Relaxed structures: BN

One point defect at a time was put into BN: B vacancy (site 1 of 2); N vacancy (site 1 of 2); N interstitial. The perfect cell has 36 atoms. Its lattice was held, and the atoms relaxed.

A neutral B vacancy (site 1 of 2) in BN (P-6m2), 36-atom cell, spin-polarized, relaxed in r2SCAN+rVV10 (VASP):
{"group": "R3m", "cell": {"a": 7.506, "c": 19.349}, "sites": [["B", "3a", 0, 0, 0.3333], ["B", "3a", 0, 0, 0.6668], ["B", "9b", 0.1109, 0.2219, 0.1663], ["B", "9b", 0.111, 0.5555, 0.1666], ["B", "9b", 0.1111, 0.5555, 0.5005], ["B", "18c", 0.0019, 0.3343, 0.6667], ["N", "9b", 0.101, 0.5505, 0.6665], ["N", "9b", 0.1106, 0.2212, 0.6667], ["N", "9b", 0.1111, 0.2222, 0.3333], ["N", "9b", 0.2222, 0.4444, 0.4999], ["N", "9b", 0.2222, 0.4444, 0.8334], ["N", "9b", 0.2222, 0.4444, 0.1667]]}

A neutral N vacancy (site 1 of 2) in BN (P-6m2), 36-atom cell, spin-polarized, relaxed in r2SCAN+rVV10 (VASP):
{"group": "R3m", "cell": {"a": 7.506, "c": 19.349}, "sites": [["B", "3a", 0, 0, 0.2772], ["B", "3a", 0, 0, 0.6112], ["B", "3a", 0, 0, 0.9449], ["B", "9b", 0.2106, 0.1053, 0.1111], ["B", "9b", 0.2214, 0.1107, 0.4445], ["B", "9b", 0.2221, 0.4441, 0.4444], ["B", "18c", 0.0001, 0.3334, 0.9444], ["N", "3a", 0, 0, 0.4445], ["N", "3a", 0, 0, 0.7777], ["N", "9b", 0.111, 0.5555, 0.6107], ["N", "9b", 0.111, 0.5555, 0.9447], ["N", "9b", 0.1111, 0.2222, 0.6113], ["N", "18c", 0.0012, 0.3296, 0.1111]]}

A neutral N interstitial in BN (P-6m2), 36-atom cell, spin-polarized, relaxed in r2SCAN+rVV10 (VASP):
{"group": "R3m", "cell": {"a": 7.506, "c": 19.349}, "sites": [["B", "3a", 0, 0, 0.2806], ["B", "3a", 0, 0, 0.6121], ["B", "3a", 0, 0, 0.9406], ["B", "9b", 0.2157, 0.1078, 0.1111], ["B", "9b", 0.2212, 0.1106, 0.4447], ["B", "9b", 0.2217, 0.4434, 0.4443], ["B", "18c", 0.0002, 0.3335, 0.9444], ["N", "3a", 0, 0, 0.0708], ["N", "3a", 0, 0, 0.1513], ["N", "3a", 0, 0, 0.4449], ["N", "3a", 0, 0, 0.7772], ["N", "9b", 0.1107, 0.5554, 0.6076], ["N", "9b", 0.1109, 0.5554, 0.9474], ["N", "9b", 0.1111, 0.5555, 0.2782], ["N", "18c", 0.0012, 0.3341, 0.1112]]}
